Computed properties of Sc4GeAs2Se (P2/m)

The starting structure is a calculated one from the Alexandria database (agm004810358).

We optimised the atoms and lattice with plane-wave r2SCAN in our DFT code, keeping the symmetry. We then ran TM (VASP) on the result. For comparison we relaxed it with PBEsol (our DFT code) and the machine-learned potential SevenNet-0.

Computing times, on virtual CPUs of a shared AMD EPYC server
Method | k-points | One run
r2SCAN (our DFT code) | 6×10×6 | 71 s on 2 CPUs
r2SCAN (VASP) | 6×10×6 | not given
PBEsol (our DFT code) | 6×10×6 | 71 s on 1 CPU
r2SCAN+SOC (our DFT code) | 6×10×6 | 1.8 min on 4 CPUs
TM (VASP) | 6×10×6 | not given
HSE06 (our DFT code) | 6×10×6 | 78 s on 8 CPUs
HSE12s (our DFT code) | 6×10×6 | 70 s on 8 CPUs
SevenNet-0 | n/a | under 1 s on 1 CPU
One run is the wall time to compute the 8-atom cell from scratch, at fixed geometry with those k-points, plus any analysis of its bands, orbitals and charges, which differs between methods.

TM is Tao and Mo's meta-GGA, which comes from an expansion of the density matrix. The density of states is a broadened average over interpolated bands, and can be 20% or more from the value at the Fermi level itself.

Formation energy (eV/atom): r2SCAN gives −1.529, PBEsol gives −1.365, SevenNet-0 gives −1.336
Bulk modulus (GPa): PBEsol gives 89, SevenNet-0 gives 80
Density of states within 0.4 eV of E_F (states/eV per atom): r2SCAN gives 0.19, PBEsol gives 0.24, TM gives 0.23
Shear modulus (GPa): PBEsol gives 51, SevenNet-0 gives 26

At 0 K, PBEsol finds no imaginary vibration at the zone centre.

data_Sc4GeAs2Se
_symmetry_space_group_name_H-M 'P2/m'
_symmetry_Int_Tables_number 10
_cell_length_a 6.711
_cell_length_b 3.866
_cell_length_c 6.736
_cell_angle_alpha 90
_cell_angle_beta 109.22
_cell_angle_gamma 90
loop_
_atom_site_label
_atom_site_fract_x
_atom_site_fract_y
_atom_site_fract_z
Sc1 0.7443 0 0.2402
Sc2 0.252 0.5 0.2476
Ge1 0 0 0
As1 0.5 0.5 0
As2 0.5 0 0.5
Se1 0 0.5 0.5